KBiHf2O6 (R3)

This crystal was built from KBiTi2O6 (R3) by replacing Ti by Hf.

How was it computed?
The geometry is from HSE06 (VASP, 520 eV cutoff) under symmetry constraints. Single-point runs followed with revTPSS (VASP). Values from r2SCAN (VASP) and the machine-learned potential MACE-MPA-0 follow a separate relaxation.

Computing times, on virtual CPUs of a shared AMD EPYC server
Method | k-points | One run
HSE06 (VASP) | 2×2×2 | 8.4 min on 2 CPUs
r2SCAN (VASP) | 5×5×5 | 5.1 min on 1 CPU
revTPSS (VASP) | 5×5×5 | 6.6 min on 1 CPU
MVS (VASP) | 5×5×5 | 4.3 min on 1 CPU
DSH (VASP) | 3×3×3 | 8.2 min on 8 CPUs
HSE06+BSE (VASP) | 5×5×5 | 13 min on 16 CPUs
MACE-MPA-0 | n/a | under 1 s on 1 CPU
One run is the wall time to compute the 10-atom cell from scratch, at fixed geometry with those k-points, plus any analysis of its bands, orbitals and charges, which differs between methods. One run of DSH (VASP) leaves out the run for its permittivity. Semilocal runs correct the energies, forces and stresses of HSE06 (VASP) for a coarse k-mesh, and a single run's time leaves them out. The time of a method with +BSE in its name includes its semilocal bands and screening, but not the run whose gap it borrows.

Spin-orbit coupling is left out of the properties listed below, though the crystal holds Bi. Optical values are for the mean permittivity over polarisations, from direct transitions, broadened by 0.1 eV or more, and lack excitons, local fields and phonons. They have a k-mesh of their own (8×8×8), which can leave them a few per cent off. For HSE06 they come from its own bands, often on a coarser mesh. The onset of absorption is not the band gap. In tests on known crystals, it was typically 23% too low in PBEsol and 8% too low in r2SCAN, but 9% too high with the hybrid HSE06. In tests on transparent crystals, the index at 589 nm was typically 11% too high in PBEsol and 6% too high in r2SCAN, and 3 or 4% off with the hybrid HSE06. In tests on known crystals, the index and extinction at 193 nm were typically 0.1 off, and at times 0.6. A method whose gap is too narrow can find absorption in a crystal that is really transparent at that wavelength. The HSE06 k-mesh is coarse, which can put its gap about 0.1 eV off.

What does the calculation predict?
Property | HSE06 | r2SCAN | MACE-MPA-0 | revTPSS
Band gap (eV) | 4.95 | 3.91 | n/a | 3.63
Formation energy (eV/atom) | −2.801 | −2.972 | −2.852 | n/a
Volume per atom (Å³) | 13.96 | 13.91 | 14.39 | n/a
Onset of strong absorption (10 per μm), in eV | 5.28 | 4.39 | n/a | 4.07
Reflectance at 589 nm (%) | 11.9 | 14.5 | n/a | 15.9
Refractive index at 589 nm | 2.05 | 2.23 | n/a | 2.32
Extinction coefficient at 193 nm | 0.79 | 1.42 | n/a | 1.74
Bulk modulus (GPa) | n/a | n/a | 99 | n/a
Harmonic-mean electron mass (m_e) | n/a | 0.507 | n/a | n/a

In HSE06 the gap is indirect; the conduction edge is mainly Bi p and Hf d. Excitons were added by the Bethe-Salpeter equation (HSE06+BSE, in VASP), on r2SCAN bands moved rigidly to the gap of HSE06. The equation's k-mesh and limited bands can put its refractive index 5% off, or 10% near the absorption edge. HSE06's gap is often 1 to 3 eV too narrow in a wide-gap crystal, and about 1 eV in a thin film, which puts the excitons too low by as much, and an index up to 15% too high. In HSE06+BSE, the mean refractive index at 589 nm is 2.23.

What is known of its stability?
At 0 K, MACE-MPA-0 finds no imaginary vibration in a supercell of 80 atoms.

Where are the atoms?
The crystal is trigonal, R3 (No. 146, hexagonal axes), with a = 5.780 Å, c = 14.468 Å. Its sites are O 9b (0.0230, 0.5442, 0.0211), 9b (0.3346, 0.1052, 0.1769); K 3a (0, 0, 0.0010); Hf 3a (0, 0, 0.2481), 3a (0, 0, 0.7602); Bi 3a (0, 0, 0.4638). Hf has 6 O at 2.00 to 2.19 Å; Bi has 6 O at 2.23 to 2.62 Å.